Ba2NiAl3O8 (P21)

The starting structure is that of SrAl2O4 (P21), with the Al on one of its sites replaced by Ni, and Sr replaced by Ba.

VASP relaxed the atoms and the lattice in PBE+U, with PBE PAW potentials (O, Al, Ni_pv, Ba_sv_GW), a 520 eV cutoff, Gaussian smearing of 0.05 eV, U = 6.2 eV on Ni d and 4×3×3 k-points along the computed cell's own vectors. r2SCAN was run once at that geometry, with no U, from the same starting spins. The spins are collinear and spin–orbit coupling is left out, so no moment has an orbital part. An atom's moment is the part within a sphere round it, so the atoms' moments needn't add up to the cell's. In a test, such moments on V to Ni lay typically 0.2 to 0.4 μB from measured ordered moments. In a test, a search of spin orders like the one below ended with antiparallel spins for three in four known antiferromagnets, and with parallel ones for seven in eight ferromagnets.

Computing times, on virtual CPUs of a shared Intel Xeon server
Method | k-points | Work | Runs | Total CPU time
PBE+U (VASP) | 4×3×3 | 1 cell of 28 atoms, relaxed | 6 | 6.8 h
r2SCAN (VASP) | 4×3×3 | 1 cell of 28 atoms, fixed geometry | 1 | 90 min
A total includes any relaxation, mostly from another method's geometry, and further runs for band edges, spin states, other properties or references, whose cells and meshes can differ.

The PBE+U formation energy is against the pure elements, each relaxed by the same method but with no U on Ni. It includes the fitted corrections of Wang et al. (2021) that the Materials Project uses: −0.687 eV for each O and −2.541 eV for each Ni. In a test on known compounds, such values lay typically 0.05 eV per atom from measured enthalpies, and over 0.18 in one case of ten. It doesn't show whether the crystal is stable against other compounds.

Net spin moment of the 28-atom cell: PBE+U gives 6.00 μB, r2SCAN gives 5.99 μB
Formation energy: PBE+U gives −2.967 eV/atom
Volume: PBE+U gives 15.49 Å³ per atom

In PBE+U the state given has parallel spins, and a gap at the computed k-points. Its spins started with sizes of 3 μB on Ni. The crystal was first relaxed from a start with parallel spins, and one other pattern of signs was then tried at that geometry. The first state is the one given. The other had antiparallel spins that cancel, and lay within 1 meV per atom of Ni of it, above or below. So small a difference leaves the true order open. The relaxation kept the symmetry of the atoms and their starting spins. Any distortions of under 0.02 Å were then averaged out.

The crystal is monoclinic, P21 (No. 4), with a = 5.346 Å, b = 9.161 Å, c = 8.862 Å, β = 92.3°. These and the sites are of the conventional cell, and the computed one has 28 atoms.

Element | Site | Position | Spin moment in PBE+U (μB) | Spin moment in r2SCAN (μB)
O | 2a | 0.3324, 0.8776, 0.0102 | 0.18 | 0.21
O | 2a | 0.1509, 0.2060, 0.5100 | 0.01 | 0.01
O | 2a | 0.9131, 0.1641, 0.2184 | 0.17 | 0.20
O | 2a | 0.0594, 0.2957, 0.8079 | 0.01 | 0.01
O | 2a | 0.8911, 0.4902, 0.2681 | 0.16 | 0.19
O | 2a | 0.3445, 0.9921, 0.3100 | 0.02 | 0.02
O | 2a | 0.4410, 0.6801, 0.2631 | 0.00 | 0.00
O | 2a | 0.3998, 0.3148, 0.2641 | 0.16 | 0.20
Al | 2a | 0.2091, 0.1672, 0.3184 | 0.01 | 0.01
Al | 2a | 0.2298, 0.1687, 0.7028 | 0.00 | 0.00
Al | 2a | 0.2664, 0.8361, 0.2012 | 0.01 | 0.01
Ni | 2a | 0.7160, 0.3295, 0.1915 | 2.11 | 1.96
Ba | 2a | 0.2048, 0.4935, 0.0236 | 0.00 | 0.00
Ba | 2a | 0.2529, 0.5002, 0.4965 | 0.00 | 0.00